Relaxed structures: MoSeTe

Biaxial strain was applied to a sheet of MoSeTe in its plane. Positive strain is tensile. Only the atoms relaxed in the strained cells.

A sheet of MoSeTe, relaxed in PBEsol (Quantum ESPRESSO):
6
Lattice="3.3053 0 0 0 5.9992 0 0 0 17.1732" pbc="T T F"
Te 2.479 0.461 6.498
Se 0.826 3.455 7.246
Mo 0.826 1.171 8.515
Mo 2.479 4.828 8.658
Se 2.479 2.545 9.927
Te 0.826 5.538 10.676

A sheet of MoSeTe, relaxed in RPBE (VASP):
6
Lattice="3.4059 0 0 0 6.1094 0 0 0 17.1732" pbc="T T F"
Te 2.554 0.471 6.497
Se 0.851 3.531 7.238
Mo 0.851 1.185 8.506
Mo 2.554 4.924 8.667
Se 2.554 2.578 9.936
Te 0.851 5.639 10.676

A sheet of MoSeTe, +1.5% biaxial strain in its plane, relaxed in PBEsol (Quantum ESPRESSO):
6
Lattice="3.3551 0 0 0 6.089 0 0 0 17.1732" pbc="T T F"
Te 2.516 0.469 6.518
Se 0.839 3.51 7.273
Mo 0.839 1.189 8.514
Mo 2.516 4.9 8.66
Se 2.516 2.579 9.9
Te 0.839 5.62 10.656

A sheet of MoSeTe, +1.5% biaxial strain in its plane, relaxed in RPBE (VASP):
6
Lattice="3.457 0 0 0 6.2009 0 0 0 17.1732" pbc="T T F"
Te 2.593 0.477 6.516
Se 0.864 3.59 7.263
Mo 0.864 1.204 8.506
Mo 2.593 4.997 8.668
Se 2.593 2.611 9.91
Te 0.864 5.724 10.657

A sheet of MoSeTe, +3% biaxial strain in its plane, relaxed in PBEsol (Quantum ESPRESSO):
6
Lattice="3.4047 0 0 0 6.179 0 0 0 17.1732" pbc="T T F"
Te 2.553 0.473 6.538
Se 0.851 3.568 7.3
Mo 0.851 1.208 8.512
Mo 2.553 4.971 8.661
Se 2.553 2.611 9.873
Te 0.851 5.706 10.636

A sheet of MoSeTe, +3% biaxial strain in its plane, relaxed in RPBE (VASP):
6
Lattice="3.5081 0 0 0 6.2926 0 0 0 17.1732" pbc="T T F"
Te 2.631 0.484 6.535
Se 0.877 3.65 7.289
Mo 0.877 1.223 8.506
Mo 2.631 5.069 8.667
Se 2.631 2.643 9.884
Te 0.877 5.808 10.638

A sheet of MoSeTe, +4.5% biaxial strain in its plane, relaxed in PBEsol (Quantum ESPRESSO):
6
Lattice="3.4542 0 0 0 6.269 0 0 0 17.1732" pbc="T T F"
Te 2.591 0.472 6.556
Se 0.864 3.628 7.334
Mo 0.864 1.228 8.51
Mo 2.591 5.041 8.663
Se 2.591 2.641 9.839
Te 0.864 5.797 10.617

A sheet of MoSeTe, +4.5% biaxial strain in its plane, relaxed in RPBE (VASP):
6
Lattice="3.5591 0 0 0 6.3842 0 0 0 17.1732" pbc="T T F"
Te 2.669 0.488 6.554
Se 0.89 3.71 7.319
Mo 0.89 1.244 8.507
Mo 2.669 5.14 8.666
Se 2.669 2.674 9.854
Te 0.89 5.896 10.619
